Relaxed structures: GaTaO4

In GaTaO4, every Ga atom was replaced by Al, Sc or In. Each began in the structure of GaTaO4, and the atoms and the lattice relaxed within its symmetry.

GaTaO4 (I41md), relaxed in PBEsol (our DFT code):
{"group": "I4_1md", "cell": {"a": 6.564, "c": 6.051}, "sites": [["Ga", "4a", 0, 0, 0.7505], ["O", "8b", 0, 0.1955, 0.5009], ["O", "8b", 0, 0.2013, 0.0085], ["Ta", "4a", 0, 0, 0.2407]]}

GaTaO4 (I41md), relaxed in r2SCAN+D3(BJ) (our DFT code):
{"group": "I4_1md", "cell": {"a": 6.544, "c": 6.042}, "sites": [["Ga", "4a", 0, 0, 0.7507], ["O", "8b", 0, 0.1956, 0.5021], ["O", "8b", 0, 0.2008, 0.0073], ["Ta", "4a", 0, 0, 0.2405]]}

AlTaO4 (I41md), relaxed in r2SCAN (our DFT code):
{"group": "I4_1md", "cell": {"a": 6.468, "c": 5.914}, "sites": [["Al", "4a", 0, 0, 0.7498], ["O", "8b", 0, 0.1941, 0.5121], ["O", "8b", 0, 0.1997, 0.9984], ["Ta", "4a", 0, 0, 0.2392]]}

AlTaO4 (I41md), relaxed in r2SCAN+D3(BJ) (our DFT code):
{"group": "I4_1md", "cell": {"a": 6.451, "c": 5.904}, "sites": [["Al", "4a", 0, 0, 0.7499], ["O", "8b", 0, 0.1941, 0.5123], ["O", "8b", 0, 0.2, 0.9981], ["Ta", "4a", 0, 0, 0.2392]]}

ScTaO4 (I41md), relaxed in r2SCAN (our DFT code):
{"group": "I4_1md", "cell": {"a": 6.728, "c": 6.288}, "sites": [["O", "8b", 0, 0.1928, 0.0179], ["O", "8b", 0, 0.1984, 0.4897], ["Sc", "4a", 0, 0, 0.7529], ["Ta", "4a", 0, 0, 0.2419]]}

ScTaO4 (I41md), relaxed in r2SCAN+D3(BJ) (our DFT code):
{"group": "I4_1md", "cell": {"a": 6.711, "c": 6.277}, "sites": [["O", "8b", 0, 0.193, 0.0177], ["O", "8b", 0, 0.1984, 0.4899], ["Sc", "4a", 0, 0, 0.7529], ["Ta", "4a", 0, 0, 0.242]]}

ScTaO4 (I41md), relaxed in HSE06 (VASP):
{"group": "I4_1md", "cell": {"a": 6.729, "c": 6.292}, "sites": [["O", "8b", 0, 0.1924, 0.0185], ["O", "8b", 0, 0.1981, 0.489], ["Sc", "4a", 0, 0, 0.7531], ["Ta", "4a", 0, 0, 0.2418]]}

InTaO4 (I41md), relaxed in r2SCAN (our DFT code):
{"group": "I4_1md", "cell": {"a": 6.779, "c": 6.429}, "sites": [["In", "4a", 0, 0, 0.7511], ["O", "8b", 0, 0.194, 0.0254], ["O", "8b", 0, 0.1989, 0.4829], ["Ta", "4a", 0, 0, 0.2424]]}

InTaO4 (I41md), relaxed in PBEsol (our DFT code):
{"group": "I4_1md", "cell": {"a": 6.78, "c": 6.419}, "sites": [["In", "4a", 0, 0, 0.7513], ["O", "8b", 0, 0.1945, 0.0258], ["O", "8b", 0, 0.1989, 0.4819], ["Ta", "4a", 0, 0, 0.2433]]}

InTaO4 (I41md), relaxed in r2SCAN+D3(BJ) (our DFT code):
{"group": "I4_1md", "cell": {"a": 6.763, "c": 6.419}, "sites": [["In", "4a", 0, 0, 0.7512], ["O", "8b", 0, 0.1942, 0.0251], ["O", "8b", 0, 0.1989, 0.4831], ["Ta", "4a", 0, 0, 0.2425]]}

InTaO4 (I41md), relaxed in HSE06 (VASP):
{"group": "I4_1md", "cell": {"a": 6.777, "c": 6.424}, "sites": [["In", "4a", 0, 0, 0.7511], ["O", "8b", 0, 0.1939, 0.0258], ["O", "8b", 0, 0.1988, 0.4826], ["Ta", "4a", 0, 0, 0.2421]]}

ScTaO4 (I41md), held on the lattice of GaTaO4, relaxed in r2SCAN (our DFT code):
{"group": "I4_1md", "cell": {"a": 6.559, "c": 6.051}, "sites": [["O", "8b", 0, 0.1955, 0.0139], ["O", "8b", 0, 0.1997, 0.4928], ["Sc", "4a", 0, 0, 0.753], ["Ta", "4a", 0, 0, 0.2436]]}

ScTaO4 (I41md), held on the lattice of GaTaO4, relaxed in PBEsol (our DFT code):
{"group": "I4_1md", "cell": {"a": 6.564, "c": 6.051}, "sites": [["O", "8b", 0, 0.1956, 0.0134], ["O", "8b", 0, 0.1995, 0.493], ["Sc", "4a", 0, 0, 0.7533], ["Ta", "4a", 0, 0, 0.2438]]}

ScTaO4 (I41md), held on the lattice of GaTaO4, relaxed in r2SCAN+D3(BJ) (our DFT code):
{"group": "I4_1md", "cell": {"a": 6.544, "c": 6.042}, "sites": [["O", "8b", 0, 0.1957, 0.0136], ["O", "8b", 0, 0.1997, 0.493], ["Sc", "4a", 0, 0, 0.7531], ["Ta", "4a", 0, 0, 0.2436]]}

ScTaO4 (I41md), held on the lattice of GaTaO4, relaxed in HSE06 (VASP):
{"group": "I4_1md", "cell": {"a": 6.563, "c": 6.054}, "sites": [["O", "8b", 0, 0.1952, 0.0144], ["O", "8b", 0, 0.1996, 0.4922], ["Sc", "4a", 0, 0, 0.7531], ["Ta", "4a", 0, 0, 0.2436]]}
